Tetragonal CaHfP from first principles

This crystal was derived from CaZrP (P4/nmm) by replacing Zr by Hf.

How was it computed?
We optimised the atoms and lattice with plane-wave r2SCAN in our DFT code, keeping the symmetry. For comparison we relaxed it with PBEsol (our DFT code).

Computing times, on virtual CPUs of a shared Intel Xeon server
Method | k-points | One run
r2SCAN (our DFT code) | 9×9×5 | 81 s on 1 CPU
PBEsol (our DFT code) | 9×9×5 | 56 s on 1 CPU
r2SCAN+rVV10 (VASP) | 9×9×5 | not given
OFR2 (VASP) | 9×9×5 | not given
HSE06 (our DFT code) | 7×7×4 | 1.9 min on 4 CPUs
One run is the wall time to compute the 6-atom cell from scratch, at fixed geometry with those k-points, plus any analysis of its bands, orbitals and charges, which differs between methods.

The formation energy's elemental references include orthorhombic P. The plasma energy is the unscreened one, from the bands' slopes on the Fermi surface, which was sampled on a fine grid of its own, and not on the k-mesh. It is not the plasmon's energy, which is shifted by transitions between bands. Among metals that have been measured, Drude fits to optical data mostly come within 10% of such values for simple and noble metals. They are up to about 40% lower for transition metals and their compounds, and lower still for strongly correlated ones. The mean over directions is a root mean square, and can be far from the value in any one direction: here the values in the basal plane and along c differ by a factor of up to 3.8. Spin-orbit coupling can matter with Hf: in tests on metals with 5d elements, it lowered the plasma energy by 5% typically and 17% at most. The resistivity is only the part that phonons cause in a perfect, ordered crystal, by the Boltzmann equation with harmonic phonons and no thermal expansion. In tests, half of 74 compounds measured 1.1 to 2 times r2SCAN's value, or 1.2 to 2.1 times PBEsol's, in part from their defects. A quarter measured more, carbides often several times as much, and a few about a third less than was computed. Spin-orbit coupling is left out, and can matter with Hf: in tests with Ta, W, Re, Ir and Pt, leaving it out put the resistivity 4 to 36% low. The mean over directions is the inverse of the mean conductivity, and is near a polycrystal's value.

Where are the atoms?
{"space_group": "P4/nmm (No. 129, origin choice 1)", "abc_angstrom": [4.089, 4.089, 7.753], "angles": [90, 90, 90], "sites": [["P", "2c", 0, 0.5, 0.248], ["Ca", "2c", 0.5, 0, 0.3507], ["Hf", "2a", 0, 0, 0]]}

What does the calculation predict?
Property | r2SCAN | PBEsol
Formation energy (eV/atom) | −0.972 | −0.908
Volume per atom (Å³) | 21.60 | 21.03
Resistivity from phonons at 300 K (mean over directions), in μΩ cm | 20.0 | 21.6
Drude plasma energy (mean over directions), in eV | 3.17 | 3.17

It has no band gap in r2SCAN, and the states at the Fermi level are mainly Hf d. It has none in HSE06 either.

What is known of its stability?
At 0 K, r2SCAN finds no imaginary vibration in a supercell of 108 atoms.